TlGaSeTe (C2)

This crystal was modelled from InGaSeTe (C2; itself made from InTe by substitution) by replacing In by Tl.

How was it computed?
PBE: plane-wave DFT (VASP), gave the structure
HSE06@PBE: hybrid DFT (GPAW), at the PBE geometry
MACE-MPA-0: machine-learned potential, relaxed for itself
rSCAN: meta-GGA DFT (GPAW), at the PBE geometry

Computing times, on virtual CPUs of a shared server
Method | k-points | One run
PBE (VASP) | 4×4×5 | not given
rSCAN (GPAW) | 4×4×5 | 6.3 min on 2 CPUs
HSE06@PBE (GPAW) | 2×2×3 | 66 s on 2 CPUs
MACE-MPA-0 | n/a | 1 s on 1 CPU
One run is the wall time to compute the 8-atom cell from scratch, at fixed geometry with those k-points, plus any analysis of its bands, orbitals and charges, which differs between methods.

The HSE06@PBE k-mesh misses a band edge, which was reached by a step of 0.53 eV along the PBE bands. Spin-orbit coupling is left out of the properties listed below, though the crystal holds Te and Tl. In rSCAN, the conduction edge lies off the points of symmetry and was only roughly located, which at times puts the electron mass 10% or more off.

Where are the atoms?
The crystal is monoclinic (C2). Its primitive cell in extended XYZ format, in Å:
8
Lattice="5.6467 -4.2172 0.0427 5.6467 4.2172 0.0427 -4.5981 0 5.215" pbc="T T T"
Ga 5.647 -3.618 0.043
Ga 5.647 -0.086 0.043
Se 3.051 -1.529 5.018
Se 3.644 -1.529 0.283
Tl 3.348 4 2.65
Tl 3.348 -0.135 2.65
Te 5.748 1.448 2.226
Te 0.948 1.448 3.074

What is known of its stability?
At 0 K, MACE-MPA-0 finds no imaginary vibration in a supercell of 64 atoms.

What does the calculation predict?
Property | Method and value
Band gap (eV) | PBE gives 0.15, HSE06@PBE gives 0.61, rSCAN gives 0.32
Formation energy (eV/atom) | PBE gives −0.274, MACE-MPA-0 gives −0.315
Volume per atom (Å³) | PBE gives 31.25, MACE-MPA-0 gives 32.10
Bulk modulus (GPa) | MACE-MPA-0 gives 14
Harmonic-mean electron mass (m_e) | rSCAN gives 0.229
Harmonic-mean hole mass (m_e) | rSCAN gives 0.63